Relaxed structures: NiO2

Biaxial strain was applied to NiO2 in the (001) plane. Positive strain is tensile. The atoms and the rest of the lattice relaxed, so that the only stress is the imposed one.

NiO2 (Fd-3m), -1% biaxial strain in the (001) plane, relaxed in PBE (VASP):
{"group": "I4_1/amd", "origin": 2, "cell": {"a": 5.59, "c": 8.064}, "sites": [["Ni", "8d", 0, 0, 0.5], ["O", "16h", 0, 0.0259, 0.2665]]}

NiO2 (Fd-3m), -2% biaxial strain in the (001) plane, relaxed in PBE (VASP):
{"group": "I4_1/amd", "origin": 2, "cell": {"a": 5.533, "c": 8.144}, "sites": [["Ni", "8d", 0, 0, 0.5], ["O", "16h", 0, 0.0225, 0.2683]]}

NiO2 (Fd-3m), -3% biaxial strain in the (001) plane, relaxed in PBE (VASP):
{"group": "I4_1/amd", "origin": 2, "cell": {"a": 5.477, "c": 8.223}, "sites": [["Ni", "8d", 0, 0, 0.5], ["O", "16h", 0, 0.0191, 0.2702]]}

NiO2 (Fd-3m), -3% biaxial strain in the (001) plane, other dimensions held, relaxed in PBE (VASP):
{"group": "I4_1/amd", "origin": 2, "cell": {"a": 5.477, "c": 7.985}, "sites": [["Ni", "8d", 0, 0, 0.5], ["O", "16h", 0, 0.0197, 0.2655]]}
